Relaxed structures: NaBa3SbO6

One point defect at a time was put into NaBa3SbO6: Na-on-Sb antisite; Ba vacancy; Na-on-Ba antisite. The perfect cell has 44 atoms. Its lattice was held, and the atoms relaxed.

A neutral Na-on-Sb antisite in NaBa3SbO6 (R-3c), 44-atom cell, spin-polarized, relaxed in r2SCAN:
{"group": "R-3", "cell": {"a": 10.282, "c": 23.905}, "sites": [["Ba", "18f", 0.0047, 0.3612, 0.8719], ["Ba", "18f", 0.007, 0.6505, 0.6253], ["Na", "3a", 0, 0, 0], ["Na", "6c", 0, 0, 0.1273], ["Na", "6c", 0, 0, 0.376], ["O", "18f", 0.0122, 0.8374, 0.06], ["O", "18f", 0.017, 0.1679, 0.7968], ["O", "18f", 0.0172, 0.1683, 0.3012], ["O", "18f", 0.02, 0.8517, 0.5496], ["Sb", "3b", 0, 0, 0.5], ["Sb", "6c", 0, 0, 0.2525]]}

A neutral Na-on-Sb antisite in NaBa3SbO6 (R-3c), 44-atom cell, spin-polarized, relaxed in PBEsol:
{"group": "R-3", "cell": {"a": 10.194, "c": 23.867}, "sites": [["Ba", "18f", 0.0034, 0.3593, 0.8724], ["Ba", "18f", 0.0094, 0.6504, 0.6256], ["Na", "3a", 0, 0, 0], ["Na", "6c", 0, 0, 0.124], ["Na", "6c", 0, 0, 0.3754], ["O", "18f", 0.0151, 0.8313, 0.0583], ["O", "18f", 0.0184, 0.1701, 0.3007], ["O", "18f", 0.0187, 0.1704, 0.7978], ["O", "18f", 0.0188, 0.8495, 0.5498], ["Sb", "3b", 0, 0, 0.5], ["Sb", "6c", 0, 0, 0.2515]]}

A neutral Ba vacancy in NaBa3SbO6 (R-3c), 44-atom cell, spin-polarized, relaxed in r2SCAN:
{"group": "C2", "cell": {"a": 17.007, "b": 10.282, "c": 9.937, "beta": 122.88}, "sites": [["Ba", "2a", 0, 0.5247, 0], ["Ba", "4c", 0.0709, 0.1948, 0.8863], ["Ba", "4c", 0.0747, 0.7101, 0.4065], ["Ba", "4c", 0.1716, 0.0505, 0.3521], ["Ba", "4c", 0.1746, 0.5485, 0.849], ["Ba", "4c", 0.244, 0.2219, 0.741], ["Na", "2a", 0, 0.8686, 0], ["Na", "2b", 0, 0.3621, 0.5], ["Na", "4c", 0.2494, 0.8751, 0.7521], ["O", "4c", 0.004, 0.9394, 0.228], ["O", "4c", 0.0075, 0.4448, 0.743], ["O", "4c", 0.0868, 0.2233, 0.4344], ["O", "4c", 0.0868, 0.715, 0.948], ["O", "4c", 0.1002, 0.2894, 0.171], ["O", "4c", 0.1045, 0.7741, 0.6878], ["O", "4c", 0.152, 0.4707, 0.5732], ["O", "4c", 0.152, 0.9631, 0.0806], ["O", "4c", 0.1661, 0.5401, 0.3082], ["O", "4c", 0.1767, 0.0282, 0.8307], ["O", "4c", 0.2397, 0.303, 0.9986], ["O", "4c", 0.2404, 0.8147, 0.5096], ["Sb", "4c", 0.1261, 0.3809, 0.3723], ["Sb", "4c", 0.1271, 0.8724, 0.8788]]}

A neutral Ba vacancy in NaBa3SbO6 (R-3c), 44-atom cell, spin-polarized, relaxed in PBEsol:
{"group": "C2", "cell": {"a": 16.965, "b": 10.194, "c": 9.896, "beta": 123.21}, "sites": [["Ba", "2a", 0, 0.5246, 0], ["Ba", "4c", 0.0709, 0.1946, 0.8866], ["Ba", "4c", 0.0745, 0.71, 0.4058], ["Ba", "4c", 0.1717, 0.0505, 0.3516], ["Ba", "4c", 0.1749, 0.5485, 0.8497], ["Ba", "4c", 0.2443, 0.2225, 0.7418], ["Na", "2a", 0, 0.869, 0], ["Na", "2b", 0, 0.3612, 0.5], ["Na", "4c", 0.2495, 0.8749, 0.7529], ["O", "4c", 0.0056, 0.9401, 0.2297], ["O", "4c", 0.0089, 0.4451, 0.7452], ["O", "4c", 0.0869, 0.7126, 0.9488], ["O", "4c", 0.0869, 0.2213, 0.4348], ["O", "4c", 0.0994, 0.2881, 0.1686], ["O", "4c", 0.1037, 0.7725, 0.6856], ["O", "4c", 0.1526, 0.4722, 0.575], ["O", "4c", 0.1532, 0.9645, 0.0831], ["O", "4c", 0.166, 0.5423, 0.3074], ["O", "4c", 0.1771, 0.0306, 0.8308], ["O", "4c", 0.2385, 0.302, 0.997], ["O", "4c", 0.2389, 0.8142, 0.5077], ["Sb", "4c", 0.1262, 0.3809, 0.3722], ["Sb", "4c", 0.1267, 0.8727, 0.8785]]}

A neutral Na-on-Ba antisite in NaBa3SbO6 (R-3c), 44-atom cell, spin-polarized, relaxed in r2SCAN:
{"group": "C2", "cell": {"a": 17.007, "b": 10.282, "c": 9.937, "beta": 122.88}, "sites": [["Ba", "2a", 0, 0.5249, 0], ["Ba", "4c", 0.0734, 0.1975, 0.8932], ["Ba", "4c", 0.0746, 0.7044, 0.4034], ["Ba", "4c", 0.1733, 0.0493, 0.3524], ["Ba", "4c", 0.1759, 0.5494, 0.8513], ["Ba", "4c", 0.248, 0.2238, 0.7475], ["Na", "2a", 0, 0.8752, 0], ["Na", "2b", 0, 0.042, 0.5], ["Na", "2b", 0, 0.3706, 0.5], ["Na", "4c", 0.249, 0.8741, 0.7482], ["O", "4c", 0.0077, 0.9416, 0.2464], ["O", "4c", 0.0082, 0.4426, 0.743], ["O", "4c", 0.0832, 0.2172, 0.4391], ["O", "4c", 0.0838, 0.7174, 0.942], ["O", "4c", 0.099, 0.2838, 0.1745], ["O", "4c", 0.1024, 0.7752, 0.6806], ["O", "4c", 0.1494, 0.9677, 0.0724], ["O", "4c", 0.1513, 0.4665, 0.5751], ["O", "4c", 0.1658, 0.5344, 0.3091], ["O", "4c", 0.1672, 0.0319, 0.809], ["O", "4c", 0.2419, 0.3077, 0.0052], ["O", "4c", 0.2425, 0.8083, 0.5077], ["Sb", "4c", 0.1242, 0.8751, 0.8715], ["Sb", "4c", 0.1246, 0.3756, 0.3745]]}

A neutral Na-on-Ba antisite in NaBa3SbO6 (R-3c), 44-atom cell, spin-polarized, relaxed in PBEsol:
{"group": "C2", "cell": {"a": 16.965, "b": 10.194, "c": 9.896, "beta": 123.21}, "sites": [["Ba", "2a", 0, 0.5248, 0], ["Ba", "4c", 0.0733, 0.1974, 0.8931], ["Ba", "4c", 0.0744, 0.7041, 0.4029], ["Ba", "4c", 0.1734, 0.0496, 0.3522], ["Ba", "4c", 0.1761, 0.5496, 0.8518], ["Ba", "4c", 0.2479, 0.2241, 0.7476], ["Na", "2a", 0, 0.8749, 0], ["Na", "2b", 0, 0.0386, 0.5], ["Na", "2b", 0, 0.3701, 0.5], ["Na", "4c", 0.2491, 0.8743, 0.7488], ["O", "4c", 0.0091, 0.9422, 0.2476], ["O", "4c", 0.0096, 0.4435, 0.7451], ["O", "4c", 0.0836, 0.2155, 0.4393], ["O", "4c", 0.084, 0.7151, 0.9431], ["O", "4c", 0.0984, 0.2829, 0.1721], ["O", "4c", 0.1016, 0.7738, 0.6786], ["O", "4c", 0.1503, 0.9689, 0.075], ["O", "4c", 0.152, 0.4682, 0.5771], ["O", "4c", 0.1659, 0.5368, 0.3084], ["O", "4c", 0.1675, 0.034, 0.8092], ["O", "4c", 0.2405, 0.3068, 0.0029], ["O", "4c", 0.2408, 0.8082, 0.5057], ["Sb", "4c", 0.1243, 0.8751, 0.8719], ["Sb", "4c", 0.1247, 0.3759, 0.3744]]}
